Magnetic moments of Tm2GdMn6Ge6 (I4/mmm)

The starting structure is that of NdLa2Mn6Si6 (I4/mmm), with Nd replaced by Gd, Si replaced by Ge, and La replaced by Tm.

Method
VASP relaxed the atoms and the lattice in PBE+U, with PBE PAW potentials (Mn_pv, Ge_d, Gd, Tm_3), a 520 eV cutoff, Gaussian smearing of 0.1 eV, U = 6 eV on Gd f and 7×7×7 k-points along the computed cell's own vectors. The spins are collinear and spin–orbit coupling is left out, so no moment has an orbital part. An atom's moment is the part within a sphere round it, so the atoms' moments needn't add up to the cell's. In a test, such moments on V to Ni lay typically 0.2 to 0.4 μB from measured ordered moments. In a test, a search of spin orders like the one below ended with antiparallel spins for three in four known antiferromagnets, and with parallel ones for seven in eight ferromagnets.

Computing times, on virtual CPUs of a shared Intel Xeon server
Method | k-points | Work | Runs | Total CPU time
PBE+U (VASP) | 7×7×7 | 1 cell of 15 atoms, relaxed | 4 | 21 h
A total includes any relaxation, mostly from another method's geometry, and further runs for band edges, spin states, other properties or references, whose cells and meshes can differ.

The 4f electrons of Tm are frozen in the core, as in Tm³⁺, so no computed moment includes theirs. By Hund's rules the free ion has 7 μB, from spin and orbit together, and a crystal's field can lower that. The PBE+U formation energy is against the pure elements, each relaxed by the same method, and has no fitted corrections. In a test on known compounds, such values lay typically 0.05 eV per atom from measured enthalpies, and over 0.18 in one case of ten. It doesn't show whether the crystal is stable against other compounds.

Structure
The crystal is tetragonal (I4/mmm). Its 15-atom cell in extended XYZ format, in Å:
15
Lattice="0 -3.9301 0 -3.9301 0 0 1.9651 -1.9651 -16.2474" pbc="T T T"
Mn -1.965 -3.93 -13.502
Mn 0 -1.965 -8.124
Mn -1.965 -3.93 -2.745
Mn 0 -1.965 -13.502
Mn -1.965 -3.93 -8.124
Mn 0 -1.965 -2.745
Ge 0 -3.93 -14.926
Ge -1.965 -1.965 -9.538
Ge 0 -3.93 -4.164
Ge -1.965 -1.965 -12.083
Ge 0 -3.93 -6.71
Ge -1.965 -1.965 -1.321
Gd 0 0 0
Tm 0 -3.93 -10.805
Tm -1.965 -1.965 -5.442

Spin moments in μB, without the 4f electrons of Tm, in the same order of atoms:
PBE+U: 2.17 2.12 2.17 2.17 2.12 2.17 −0.08 −0.09 −0.09 −0.09 −0.09 −0.08 −6.98 −0.13 −0.13

Results
Property | Method and value
Net spin moment of the 15-atom cell, without the 4f electrons of Tm | PBE+U gives 4.89 μB
Formation energy | PBE+U gives −0.455 eV/atom
Volume | PBE+U gives 16.73 Å³ per atom

In PBE+U the state given has antiparallel spins that don't cancel, and no gap or one of under 0.1 eV. Its spins started with sizes of 4 μB on Mn and 7 μB on Gd. The crystal was first relaxed from a start with the spin of Gd opposed to those of the 3d metals, and two other patterns of signs were then tried at that geometry. The first state is the one given. The nearest other had parallel spins, with a net moment of 19.20 μB for this cell, and lay 12 meV per atom of Gd or Mn above it. An order that wasn't tried may lie lower. The relaxation kept the symmetry of the atoms and their starting spins. Any distortions of under 0.02 Å were then averaged out.